Gd2LaYO6 (P3m1)

This crystal was modelled from GdScO3 (P3m1; itself made from Gd2O3 by substitution) by replacing Sc by La, then making a 1 + 1 superlattice of La and Y (0001) planes.

Structure relaxed by PBEsol in the program VASP. Also run on that structure: all-electron PBE (FLEUR). Relaxed separately: the machine-learned potential SevenNet-l3i5.

Computing times, on virtual CPUs of a shared server
Method | k-points | One run
PBEsol (VASP) | 7×7×2 | not given
PBE (FLEUR) | 7×7×2 | 12 min on 4 CPUs
PBE0 (VASP) | 4×4×1 | not given
SevenNet-l3i5 | n/a | under 1 s on 1 CPU
One run is the wall time to compute the 10-atom cell from scratch, at fixed geometry with those k-points, plus any analysis of its bands, orbitals and charges, which differs between methods.

PBEsol: Without U the 4f levels lie too near the Fermi level. PBE: The open 4f shell is treated as ordinary bands, which puts it at or too near the Fermi level, so gaps aren't realistic. The spins were started parallel, and another order may lie lower.

data_Gd2LaYO6
_symmetry_space_group_name_H-M 'P3m1'
_symmetry_Int_Tables_number 156
_cell_length_a 3.743
_cell_length_b 3.743
_cell_length_c 11.732
_cell_angle_alpha 90
_cell_angle_beta 90
_cell_angle_gamma 120
loop_
_atom_site_label
_atom_site_fract_x
_atom_site_fract_y
_atom_site_fract_z
O1 0.3333 0.6667 0.493
O2 0.3333 0.6667 0.0071
O3 0 0 0.183
O4 0 0 0.6667
O5 0.6667 0.3333 0.3277
O6 0.6667 0.3333 0.8144
Y1 0 0 0.3776
La1 0 0 0.8793
Gd1 0.6667 0.3333 0.1336
Gd2 0.6667 0.3333 0.6176

Property | PBEsol | SevenNet-l3i5 | PBE
Band gap (eV) | n/a | n/a | 3.18
Formation energy (eV/atom) | −3.556 | −3.438 | n/a
Spin moment per atom (μB) | 1.40 | n/a | 1.40
Volume per atom (Å³) | 14.23 | 14.88 | n/a

PBEsol+U in the program ABINIT has no result, as it failed a test of convergence.

At 0 K, SevenNet-l3i5 finds no imaginary vibration in a supercell of 40 atoms.